Crystal record: Pt3IrAl4 (R3)

This crystal was built from Pt3NiAl4 (R3; itself made from PtAl by substitution) by replacing Ni by Ir.

Method
PBEsol: plane-wave DFT, gave the structure
PET-OMat-S: machine-learned potential, relaxed for itself

Computing times, on virtual CPUs of a shared Intel Xeon (Granite Rapids) server
Method | k-points | One run
PBEsol | 8×8×8 | 97 s on 1 CPU
r2SCAN | 8×8×8 | 2.8 min on 1 CPU
PET-OMat-S | n/a | under 1 s on 1 CPU
One run is the wall time to compute the 8-atom cell from scratch, at fixed geometry with those k-points, plus any analysis of its bands, orbitals and charges, which differs between methods.

The density of states is a broadened average over interpolated bands, and can be 20% or more from the value at the Fermi level itself.

Structure
data_Pt3IrAl4
_symmetry_space_group_name_H-M 'R3'
_symmetry_Int_Tables_number 146
_cell_length_a 6.883
_cell_length_b 6.883
_cell_length_c 8.375
_cell_angle_alpha 90
_cell_angle_beta 90
_cell_angle_gamma 120
loop_
_atom_site_label
_atom_site_fract_x
_atom_site_fract_y
_atom_site_fract_z
Al1 0.0443 0.2706 0.1172
Al2 0 0 0.6524
Ir1 0 0 0.3501
Pt1 0.6306 0.0684 0.2153

Stability
At 0 K, PET-OMat-S finds no imaginary vibration in a supercell of 64 atoms.

Properties
Property | Method and value
Formation energy (eV/atom) | PBEsol gives −0.964, PET-OMat-S gives −0.988
Volume per atom (Å³) | PBEsol gives 14.32, PET-OMat-S gives 14.66
Bulk modulus (GPa) | PET-OMat-S gives 190
Density of states at E_F (states/eV per atom) | PBEsol gives 0.45

It has no band gap in PBEsol.